Relaxed structures: CaZr2Ir2

Biaxial strain was applied to CaZr2Ir2 in the (001) plane. Positive strain is tensile. Indices refer to the conventional cell of the ordered crystal (I4/mmm). The atoms and the rest of the lattice relaxed, so that the only stress is the imposed one.

CaZr2Ir2 (I4/mmm), relaxed in PBEsol (our DFT code):
{"group": "I4/mmm", "cell": {"a": 4.47, "c": 10.969}, "sites": [["Ca", "2a", 0, 0, 0], ["Ir", "4e", 0, 0, 0.3836], ["Zr", "4d", 0, 0.5, 0.25]]}

CaZr2Ir2 (I4/mmm), relaxed in LDA (GPAW):
{"group": "I4/mmm", "cell": {"a": 4.431, "c": 10.838}, "sites": [["Ca", "2a", 0, 0, 0], ["Ir", "4e", 0, 0, 0.3834], ["Zr", "4d", 0, 0.5, 0.25]]}

CaZr2Ir2 (I4/mmm), relaxed in mBEEF (VASP):
{"group": "I4/mmm", "cell": {"a": 4.494, "c": 10.907}, "sites": [["Ca", "2a", 0, 0, 0], ["Ir", "4e", 0, 0, 0.3838], ["Zr", "4d", 0, 0.5, 0.25]]}

CaZr2Ir2 (I4/mmm), relaxed in LAK (VASP):
{"group": "I4/mmm", "cell": {"a": 4.546, "c": 11.189}, "sites": [["Ca", "2a", 0, 0, 0], ["Ir", "4e", 0, 0, 0.3846], ["Zr", "4d", 0, 0.5, 0.25]]}

CaZr2Ir2 (I4/mmm), relaxed in HSE06 (our DFT code):
{"group": "I4/mmm", "cell": {"a": 4.494, "c": 11.048}, "sites": [["Ca", "2a", 0, 0, 0], ["Ir", "4e", 0, 0, 0.384], ["Zr", "4d", 0, 0.5, 0.25]]}

CaZr2Ir2 (I4/mmm), relaxed in rev-vdW-DF2 (CP2K):
{"group": "I4/mmm", "cell": {"a": 4.509, "c": 11.061}, "sites": [["Ca", "2a", 0, 0, 0], ["Ir", "4e", 0, 0, 0.384], ["Zr", "4d", 0, 0.5, 0.25]]}

CaZr2Ir2 (I4/mmm), -3% biaxial strain in the (001) plane, relaxed in r2SCAN (our DFT code):
{"group": "I4/mmm", "cell": {"a": 4.374, "c": 11.36}, "sites": [["Ca", "2a", 0, 0, 0], ["Ir", "4e", 0, 0, 0.3862], ["Zr", "4d", 0, 0.5, 0.25]]}

CaZr2Ir2 (I4/mmm), -3% biaxial strain in the (001) plane, relaxed in PBEsol (our DFT code):
{"group": "I4/mmm", "cell": {"a": 4.336, "c": 11.309}, "sites": [["Ca", "2a", 0, 0, 0], ["Ir", "4e", 0, 0, 0.3861], ["Zr", "4d", 0, 0.5, 0.25]]}

CaZr2Ir2 (I4/mmm), -3% biaxial strain in the (001) plane, relaxed in mBEEF (VASP):
{"group": "I4/mmm", "cell": {"a": 4.359, "c": 11.252}, "sites": [["Ca", "2a", 0, 0, 0], ["Ir", "4e", 0, 0, 0.3861], ["Zr", "4d", 0, 0.5, 0.25]]}

CaZr2Ir2 (I4/mmm), -3% biaxial strain in the (001) plane, relaxed in LAK (VASP):
{"group": "I4/mmm", "cell": {"a": 4.409, "c": 11.513}, "sites": [["Ca", "2a", 0, 0, 0], ["Ir", "4e", 0, 0, 0.3866], ["Zr", "4d", 0, 0.5, 0.25]]}

CaZr2Ir2 (I4/mmm), -3% biaxial strain in the (001) plane, relaxed in HSE06 (our DFT code):
{"group": "I4/mmm", "cell": {"a": 4.36, "c": 11.365}, "sites": [["Ca", "2a", 0, 0, 0], ["Ir", "4e", 0, 0, 0.386], ["Zr", "4d", 0, 0.5, 0.25]]}

CaZr2Ir2 (I4/mmm), -3% biaxial strain in the (001) plane, relaxed in rev-vdW-DF2 (CP2K):
{"group": "I4/mmm", "cell": {"a": 4.374, "c": 11.399}, "sites": [["Ca", "2a", 0, 0, 0], ["Ir", "4e", 0, 0, 0.3866], ["Zr", "4d", 0, 0.5, 0.25]]}

CaZr2Ir2 (I4/mmm), -1.5% biaxial strain in the (001) plane, relaxed in r2SCAN (our DFT code):
{"group": "I4/mmm", "cell": {"a": 4.442, "c": 11.195}, "sites": [["Ca", "2a", 0, 0, 0], ["Ir", "4e", 0, 0, 0.3852], ["Zr", "4d", 0, 0.5, 0.25]]}

CaZr2Ir2 (I4/mmm), -1.5% biaxial strain in the (001) plane, relaxed in PBEsol (our DFT code):
{"group": "I4/mmm", "cell": {"a": 4.403, "c": 11.143}, "sites": [["Ca", "2a", 0, 0, 0], ["Ir", "4e", 0, 0, 0.3849], ["Zr", "4d", 0, 0.5, 0.25]]}

CaZr2Ir2 (I4/mmm), -1.5% biaxial strain in the (001) plane, relaxed in mBEEF (VASP):
{"group": "I4/mmm", "cell": {"a": 4.427, "c": 11.085}, "sites": [["Ca", "2a", 0, 0, 0], ["Ir", "4e", 0, 0, 0.385], ["Zr", "4d", 0, 0.5, 0.25]]}

CaZr2Ir2 (I4/mmm), -1.5% biaxial strain in the (001) plane, relaxed in LAK (VASP):
{"group": "I4/mmm", "cell": {"a": 4.477, "c": 11.353}, "sites": [["Ca", "2a", 0, 0, 0], ["Ir", "4e", 0, 0, 0.3857], ["Zr", "4d", 0, 0.5, 0.25]]}

CaZr2Ir2 (I4/mmm), -1.5% biaxial strain in the (001) plane, relaxed in HSE06 (our DFT code):
{"group": "I4/mmm", "cell": {"a": 4.427, "c": 11.212}, "sites": [["Ca", "2a", 0, 0, 0], ["Ir", "4e", 0, 0, 0.3851], ["Zr", "4d", 0, 0.5, 0.25]]}

CaZr2Ir2 (I4/mmm), -1.5% biaxial strain in the (001) plane, relaxed in rev-vdW-DF2 (CP2K):
{"group": "I4/mmm", "cell": {"a": 4.441, "c": 11.232}, "sites": [["Ca", "2a", 0, 0, 0], ["Ir", "4e", 0, 0, 0.3854], ["Zr", "4d", 0, 0.5, 0.25]]}

CaZr2Ir2 (I4/mmm), +1.5% biaxial strain in the (001) plane, relaxed in r2SCAN (our DFT code):
{"group": "I4/mmm", "cell": {"a": 4.577, "c": 10.846}, "sites": [["Ca", "2a", 0, 0, 0], ["Ir", "4e", 0, 0, 0.3826], ["Zr", "4d", 0, 0.5, 0.25]]}

CaZr2Ir2 (I4/mmm), +1.5% biaxial strain in the (001) plane, relaxed in PBEsol (our DFT code):
{"group": "I4/mmm", "cell": {"a": 4.537, "c": 10.791}, "sites": [["Ca", "2a", 0, 0, 0], ["Ir", "4e", 0, 0, 0.3822], ["Zr", "4d", 0, 0.5, 0.25]]}

CaZr2Ir2 (I4/mmm), +1.5% biaxial strain in the (001) plane, relaxed in mBEEF (VASP):
{"group": "I4/mmm", "cell": {"a": 4.562, "c": 10.735}, "sites": [["Ca", "2a", 0, 0, 0], ["Ir", "4e", 0, 0, 0.3824], ["Zr", "4d", 0, 0.5, 0.25]]}

CaZr2Ir2 (I4/mmm), +1.5% biaxial strain in the (001) plane, relaxed in LAK (VASP):
{"group": "I4/mmm", "cell": {"a": 4.613, "c": 11.013}, "sites": [["Ca", "2a", 0, 0, 0], ["Ir", "4e", 0, 0, 0.3833], ["Zr", "4d", 0, 0.5, 0.25]]}

CaZr2Ir2 (I4/mmm), +1.5% biaxial strain in the (001) plane, relaxed in HSE06 (our DFT code):
{"group": "I4/mmm", "cell": {"a": 4.562, "c": 10.868}, "sites": [["Ca", "2a", 0, 0, 0], ["Ir", "4e", 0, 0, 0.3826], ["Zr", "4d", 0, 0.5, 0.25]]}

CaZr2Ir2 (I4/mmm), +1.5% biaxial strain in the (001) plane, relaxed in rev-vdW-DF2 (CP2K):
{"group": "I4/mmm", "cell": {"a": 4.577, "c": 10.884}, "sites": [["Ca", "2a", 0, 0, 0], ["Ir", "4e", 0, 0, 0.3826], ["Zr", "4d", 0, 0.5, 0.25]]}

CaZr2Ir2 (I4/mmm), +3% biaxial strain in the (001) plane, relaxed in r2SCAN (our DFT code):
{"group": "I4/mmm", "cell": {"a": 4.645, "c": 10.669}, "sites": [["Ca", "2a", 0, 0, 0], ["Ir", "4e", 0, 0, 0.3812], ["Zr", "4d", 0, 0.5, 0.25]]}

CaZr2Ir2 (I4/mmm), +3% biaxial strain in the (001) plane, relaxed in PBEsol (our DFT code):
{"group": "I4/mmm", "cell": {"a": 4.604, "c": 10.613}, "sites": [["Ca", "2a", 0, 0, 0], ["Ir", "4e", 0, 0, 0.3808], ["Zr", "4d", 0, 0.5, 0.25]]}

CaZr2Ir2 (I4/mmm), +3% biaxial strain in the (001) plane, relaxed in LDA (GPAW):
{"group": "I4/mmm", "cell": {"a": 4.563, "c": 10.484}, "sites": [["Ca", "2a", 0, 0, 0], ["Ir", "4e", 0, 0, 0.3805], ["Zr", "4d", 0, 0.5, 0.25]]}

CaZr2Ir2 (I4/mmm), +3% biaxial strain in the (001) plane, relaxed in mBEEF (VASP):
{"group": "I4/mmm", "cell": {"a": 4.629, "c": 10.553}, "sites": [["Ca", "2a", 0, 0, 0], ["Ir", "4e", 0, 0, 0.381], ["Zr", "4d", 0, 0.5, 0.25]]}

CaZr2Ir2 (I4/mmm), +3% biaxial strain in the (001) plane, relaxed in LAK (VASP):
{"group": "I4/mmm", "cell": {"a": 4.682, "c": 10.831}, "sites": [["Ca", "2a", 0, 0, 0], ["Ir", "4e", 0, 0, 0.382], ["Zr", "4d", 0, 0.5, 0.25]]}

CaZr2Ir2 (I4/mmm), +3% biaxial strain in the (001) plane, relaxed in HSE06 (our DFT code):
{"group": "I4/mmm", "cell": {"a": 4.629, "c": 10.692}, "sites": [["Ca", "2a", 0, 0, 0], ["Ir", "4e", 0, 0, 0.3812], ["Zr", "4d", 0, 0.5, 0.25]]}

CaZr2Ir2 (I4/mmm), +3% biaxial strain in the (001) plane, relaxed in rev-vdW-DF2 (CP2K):
{"group": "I4/mmm", "cell": {"a": 4.644, "c": 10.708}, "sites": [["Ca", "2a", 0, 0, 0], ["Ir", "4e", 0, 0, 0.3811], ["Zr", "4d", 0, 0.5, 0.25]]}

CaZr2Ir2 (I4/mmm), +3% biaxial strain in the (001) plane, other dimensions held, relaxed in r2SCAN (our DFT code):
{"group": "I4/mmm", "cell": {"a": 4.645, "c": 11.022}, "sites": [["Ca", "2a", 0, 0, 0], ["Ir", "4e", 0, 0, 0.3819], ["Zr", "4d", 0, 0.5, 0.25]]}

CaZr2Ir2 (I4/mmm), +3% biaxial strain in the (001) plane, other dimensions held, relaxed in PBEsol (our DFT code):
{"group": "I4/mmm", "cell": {"a": 4.604, "c": 10.969}, "sites": [["Ca", "2a", 0, 0, 0], ["Ir", "4e", 0, 0, 0.3815], ["Zr", "4d", 0, 0.5, 0.25]]}

CaZr2Ir2 (I4/mmm), +3% biaxial strain in the (001) plane, other dimensions held, relaxed in mBEEF (VASP):
{"group": "I4/mmm", "cell": {"a": 4.629, "c": 10.908}, "sites": [["Ca", "2a", 0, 0, 0], ["Ir", "4e", 0, 0, 0.3818], ["Zr", "4d", 0, 0.5, 0.25]]}

CaZr2Ir2 (I4/mmm), +3% biaxial strain in the (001) plane, other dimensions held, relaxed in LAK (VASP):
{"group": "I4/mmm", "cell": {"a": 4.682, "c": 11.187}, "sites": [["Ca", "2a", 0, 0, 0], ["Ir", "4e", 0, 0, 0.3825], ["Zr", "4d", 0, 0.5, 0.25]]}

CaZr2Ir2 (I4/mmm), +3% biaxial strain in the (001) plane, other dimensions held, relaxed in HSE06 (our DFT code):
{"group": "I4/mmm", "cell": {"a": 4.629, "c": 11.047}, "sites": [["Ca", "2a", 0, 0, 0], ["Ir", "4e", 0, 0, 0.3819], ["Zr", "4d", 0, 0.5, 0.25]]}

CaZr2Ir2 (I4/mmm), +3% biaxial strain in the (001) plane, other dimensions held, relaxed in rev-vdW-DF2 (CP2K):
{"group": "I4/mmm", "cell": {"a": 4.644, "c": 11.061}, "sites": [["Ca", "2a", 0, 0, 0], ["Ir", "4e", 0, 0, 0.3819], ["Zr", "4d", 0, 0.5, 0.25]]}
